Monoclinic ScIrO4 from first principles

The starting structure is a calculated one from the Alexandria database (agm005793308).

We optimised the atoms and lattice with plane-wave r2SCAN in our DFT code, keeping the symmetry. We then ran the hybrid HSE06 (our DFT code) on the result. For comparison we relaxed it with PBEsol (our DFT code) and the machine-learned potential SevenNet-0.

Computing times, on virtual CPUs of a shared AMD EPYC server
Method | k-points | One run
r2SCAN (our DFT code) | 4×6×5 | 98 s on 2 CPUs
r2SCAN (VASP) | 4×6×5 | not given
PBEsol (our DFT code) | 4×6×5 | 1.9 min on 1 CPU
r2SCAN+rVV10 (our DFT code) | 4×6×5 | 69 s on 2 CPUs
HSE06 (our DFT code) | 4×6×5 | 2.8 min on 8 CPUs
HISS (our DFT code) | 4×6×5 | 2.9 min on 8 CPUs
SevenNet-0 | n/a | under 1 s on 1 CPU
One run is the wall time to compute the 24-atom cell from scratch, at fixed geometry with those k-points, plus any analysis of its bands, orbitals and charges, which differs between methods.

HSE06 tends to make a metal's bands too wide and its moments too large, so a GGA is often nearer to measurement. The density of states is a broadened average over interpolated bands, and can be 20% or more from the value at the Fermi level itself.

The crystal is monoclinic, P21/c (No. 14), with a = 7.388 Å, b = 5.118 Å, c = 7.172 Å, β = 100.3°. Its sites are O 4e (0.096, 0.563, 0.190), 4e (0.204, 0.055, 0.103), 4e (0.675, 0.398, 0.057), 4e (0.432, 0.409, 0.309); Sc 4e (0.157, 0.238, 0.358); Ir 4e (0.664, 0.241, 0.302).

Formation energy (eV/atom): r2SCAN gives −2.046, PBEsol gives −1.944, SevenNet-0 gives −1.902
Volume per atom (Å³): r2SCAN gives 11.12, PBEsol gives 11.01, SevenNet-0 gives 11.52
Bulk modulus (GPa): PBEsol gives 189, SevenNet-0 gives 149
Density of states within 0.4 eV of E_F (states/eV per atom): r2SCAN gives 0.56, HSE06 gives 0.30, PBEsol gives 0.57
Shear modulus (GPa): PBEsol gives 69, SevenNet-0 gives 51
Debye temperature from elasticity (K): PBEsol gives 453, SevenNet-0 gives 393
Highest phonon at Γ (cm⁻¹): PBEsol gives 703, SevenNet-0 gives 627

It has no band gap in r2SCAN, and the states at the Fermi level are mainly Ir d and O p. It has none in HSE06 either.

At 0 K, PBEsol finds no imaginary vibration at the zone centre.